Relaxed structures: Cu2ZnGeS2Te2

In Cu2ZnGeS2Te2, a fraction x of the Te atoms was replaced by Se. Every composition used one cell of 16 atoms with 4 of these sites, and the atoms and the lattice relaxed.

Cu2ZnGeS2Te2 (P1), relaxed in HSE06:
16
Lattice="2.8362 6.3057 0.0352 -2.8362 3.8261 5.1299 5.6744 -2.4804 5.0964" pbc="T T T"
Te 1.483 4.291 0.65
Cu -0.004 2.39 1.577
S 1.407 0.586 1.935
Ge 3.023 5.066 2.583
S 4.243 3.24 3.196
Cu 2.834 1.435 3.554
Te 4.32 -0.466 4.481
Te 1.483 5.84 4.515
Zn -0.159 3.826 5.13
Zn 5.514 3.825 5.131
Te 1.484 1.811 5.746
Cu 2.833 6.216 6.707
S 4.244 4.412 7.066
Ge 3.024 2.586 7.679
S 4.244 0.76 8.291
Cu 5.671 5.261 8.685

Cu2ZnGeS2Te2 (P1), relaxed in PBEsol:
16
Lattice="2.8061 6.2089 -0.0035 -2.8059 3.7363 5.0526 5.6151 -2.4739 5.0591" pbc="T T T"
Te 1.442 4.203 0.593
Cu -0.011 2.342 1.545
S 1.416 0.636 1.906
Ge 3.017 4.972 2.525
S -1.391 3.1 3.147
S 4.223 3.099 3.149
Cu 2.797 1.393 3.509
Te 4.249 -0.468 4.462
Te 1.442 5.742 4.457
Zn -0.166 3.736 5.053
Zn 5.448 3.735 5.055
Te 1.443 1.73 5.651
Cu 2.797 6.078 6.599
S 4.223 4.372 6.96
Ge 3.019 2.499 7.583
Cu 5.605 5.129 8.563

Cu4Zn2Ge2S4Te3Se (P1), relaxed in PBEsol:
16
Lattice="2.7793 6.1669 0.0032 -2.7662 3.7107 4.9962 5.5717 -2.4562 5.0219" pbc="T T T"
Te 1.44 4.165 0.588
Cu -0.026 2.339 1.545
S 1.389 0.644 1.902
Ge 2.936 4.965 2.55
S 4.177 3.103 3.091
S -1.357 3.08 3.167
Cu 2.777 1.406 3.476
Te 4.194 -0.456 4.442
Se 1.472 5.665 4.382
Zn 5.395 3.689 5.006
Zn -0.075 3.808 4.999
Te 1.428 1.741 5.598
Cu 2.731 6.003 6.431
S 4.197 4.343 6.917
Ge 2.999 2.465 7.535
Cu 5.661 4.987 8.522

Cu4Zn2Ge2S4Te3Se (P1), relaxed in r2SCAN:
16
Lattice="2.7957 6.2273 0.0264 -2.7819 3.7655 5.0351 5.6077 -2.4628 5.0414" pbc="T T T"
Te 1.461 4.224 0.616
Cu -0.015 2.371 1.559
S 1.388 0.632 1.925
Ge 2.947 5.023 2.581
S 4.187 3.171 3.122
S -1.371 3.154 3.183
Cu 2.801 1.424 3.506
Se 1.494 5.719 4.409
Te 4.232 -0.462 4.459
Zn 5.431 3.743 5.046
Zn -0.078 3.862 5.038
Te 1.442 1.794 5.643
Cu 2.756 6.091 6.493
S 4.213 4.38 6.973
Ge 3.008 2.517 7.582
Cu 5.703 5.068 8.585

Cu2ZnGeS2TeSe (P1), relaxed in HSE06:
16
Lattice="2.7741 6.2165 0.0485 -2.7433 3.7692 5.0088 5.5898 -2.4519 5.0382" pbc="T T T"
Te 1.447 4.244 0.642
Cu -0.073 2.336 1.45
S 1.37 0.603 1.943
Ge 2.915 5.003 2.603
S 4.173 3.215 3.181
Cu 2.89 1.322 3.533
Se 4.275 -0.505 4.392
Se 1.496 5.714 4.402
Zn -0.065 3.841 5.014
Zn 5.489 3.839 5.053
Te 1.483 1.795 5.641
Cu 2.737 6.102 6.498
S 4.18 4.369 6.991
Ge 2.951 2.553 7.602
S 4.209 0.765 8.181
Cu 5.7 5.088 8.581

Cu2ZnGeS2TeSe (P1), relaxed in PBEsol:
16
Lattice="2.751 6.1214 0.0128 -2.7224 3.6841 4.9419 5.5262 -2.4353 4.9885" pbc="T T T"
Te 1.414 4.156 0.584
Cu -0.079 2.29 1.424
S 1.377 0.643 1.909
Ge 2.902 4.912 2.551
S -1.345 3.083 3.097
S 4.155 3.084 3.126
Cu 2.853 1.286 3.48
Se 4.198 -0.49 4.376
Se 1.449 5.631 4.359
Zn -0.075 3.762 4.944
Zn 5.425 3.763 4.973
Te 1.441 1.72 5.543
Cu 2.698 5.975 6.395
S 4.154 4.328 6.88
Ge 2.929 2.476 7.51
Cu 5.63 4.971 8.452

Cu2ZnGeS2TeSe (P1), relaxed in r2SCAN:
16
Lattice="2.7639 6.1774 0.0316 -2.7375 3.7339 4.9787 5.5583 -2.4452 5.0093" pbc="T T T"
Te 1.428 4.21 0.61
Cu -0.072 2.319 1.44
S 1.374 0.628 1.926
Ge 2.909 4.964 2.579
S 4.166 3.149 3.15
Cu 2.872 1.308 3.504
Se 4.233 -0.5 4.384
Se 1.467 5.678 4.385
Zn -0.076 3.809 4.982
Zn 5.454 3.808 5.013
Te 1.457 1.766 5.588
Cu 2.72 6.052 6.45
S 4.166 4.361 6.936
Ge 2.938 2.52 7.557
S 4.195 0.705 8.129
Cu 5.664 5.041 8.514

Cu4Zn2Ge2S4TeSe3 (P1), relaxed in PBEsol:
16
Lattice="2.7217 6.0725 0.0078 -2.7091 3.6578 4.8954 5.4675 -2.4199 4.9257" pbc="T T T"
Te 1.396 4.105 0.56
Cu -0.077 2.237 1.411
S 1.385 0.616 1.917
Ge 2.868 4.86 2.52
S 4.106 3.032 3.064
Cu 2.747 1.316 3.565
Se 4.128 -0.495 4.316
Se 1.44 5.576 4.321
Zn -0.032 3.674 4.923
Zn 5.356 3.713 4.898
Se 1.429 1.763 5.52
Cu 2.745 6.05 6.283
S 4.075 4.3 6.762
Ge 2.825 2.456 7.368
S 4.114 0.646 7.979
Cu 5.564 4.905 8.322

Cu4Zn2Ge2S4TeSe3 (P1), relaxed in r2SCAN:
16
Lattice="2.7357 6.1264 0.022 -2.7237 3.702 4.9303 5.4915 -2.4279 4.942" pbc="T T T"
Te 1.408 4.156 0.584
Cu -0.074 2.266 1.424
S 1.382 0.603 1.926
Ge 2.877 4.911 2.54
S 4.115 3.093 3.085
Cu 2.76 1.338 3.582
Se 4.156 -0.504 4.315
Se 1.461 5.621 4.341
Zn 5.382 3.757 4.931
Zn -0.031 3.721 4.955
Se 1.445 1.806 5.569
Cu 2.76 6.117 6.336
S 4.081 4.325 6.81
Ge 2.832 2.495 7.411
S 4.117 0.697 8.015
Cu 5.586 4.971 8.378

Cu2ZnGeS2Se2 (P1), relaxed in HSE06:
16
Lattice="2.722 6.1227 0.025 -2.7221 3.7075 4.9169 5.4455 -2.4158 4.8932" pbc="T T T"
Se 1.43 4.224 0.651
Cu 0.009 2.388 1.38
S 1.332 0.575 1.873
Ge 2.794 4.915 2.471
S 4.054 3.132 3.045
Cu 2.732 1.319 3.538
Se 4.153 -0.517 4.267
Se 1.43 5.606 4.291
Zn -0.047 3.707 4.917
Zn 5.398 3.707 4.918
Se 1.43 1.809 5.544
Cu 2.732 6.095 6.297
S 4.054 4.283 6.79
Ge 2.794 2.499 7.364
S 4.055 0.716 7.938
Cu 5.454 5.026 8.455

Cu2ZnGeS2Se2 (P1), relaxed in PBEsol:
16
Lattice="2.6974 6.0223 -0.0021 -2.6974 3.6252 4.8489 5.3974 -2.3983 4.8534" pbc="T T T"
Se 1.394 4.126 0.59
Cu 0.007 2.342 1.358
S 1.343 0.613 1.849
Ge 2.776 4.823 2.424
S 4.041 3.012 3.002
Cu 2.706 1.282 3.493
Se 4.094 -0.502 4.261
Se 1.395 5.521 4.258
Zn -0.051 3.625 4.849
Zn 5.345 3.624 4.85
Se 1.396 1.728 5.442
Cu 2.706 5.966 6.208
S 4.042 4.237 6.699
Ge 2.777 2.426 7.276
S 4.042 0.614 7.854
Cu 5.405 4.907 8.343

Cu2ZnGeS2Se2 (P1), relaxed in r2SCAN:
16
Lattice="2.7095 6.0757 0.0124 -2.7095 3.6691 4.8831 5.4208 -2.4074 4.8722" pbc="T T T"
Se 1.409 4.179 0.617
Cu 0.01 2.366 1.373
S 1.339 0.599 1.861
Ge 2.784 4.872 2.448
S 4.049 3.069 3.023
Cu 2.72 1.303 3.511
Se 4.12 -0.51 4.267
Se 1.41 5.566 4.279
Zn -0.051 3.669 4.883
Zn 5.369 3.669 4.884
Se 1.41 1.772 5.489
Cu 2.72 6.034 6.257
S 4.049 4.268 6.745
Ge 2.785 2.465 7.319
S 4.05 0.662 7.894
Cu 5.431 4.972 8.395
